Relaxed structures: TiReS2Se2

In a sheet of TiReS2Se2, every Re atom was replaced by Sn, Hf or W. Each began in the structure of TiReS2Se2, and the atoms and the in-plane lattice relaxed within its symmetry.

A sheet of TiSnS2Se2, relaxed in PBEsol (GPAW):
6
Lattice="6.3635 0 0 0 3.5449 0 0 0 16.2346" pbc="T T F"
Se 1.69 1.772 6.31
Se 4.276 0 6.87
Sn 0.314 0 7.748
Ti 3.121 1.772 8.561
S 0.792 1.772 9.499
S 3.594 0 9.96

A sheet of TiHfS2Se2, relaxed in PBEsol (GPAW):
6
Lattice="5.9858 0 0 0 3.4668 0 0 0 16.2476" pbc="T T F"
Se 3.961 0 6.533
Se 1.04 1.733 6.537
Ti 2.986 1.733 8.176
Hf 0.01 0 8.321
S 3.895 0 9.659
S 1.078 1.733 9.762

A sheet of TiWS2Se2, relaxed in PBEsol (GPAW):
6
Lattice="5.727 0 0 0 3.2583 0 0 0 16.215" pbc="T T F"
Se 3.813 0 6.494
Se 0.946 1.629 6.551
W 5.678 0 8.211
Ti 2.937 1.629 8.234
S 3.82 0 9.725
S 0.942 1.629 9.673

A sheet of TiSnS2Se2, held on the lattice of TiReS2Se2, relaxed in PBEsol (GPAW):
6
Lattice="5.6703 0 0 0 3.2214 0 0 0 16.4178" pbc="T T F"
Se 1.281 1.611 6.347
Se 3.644 0 6.568
Sn 5.609 0 8.28
Ti 2.815 1.611 8.421
S 3.624 0 9.925
S 0.984 1.611 9.896
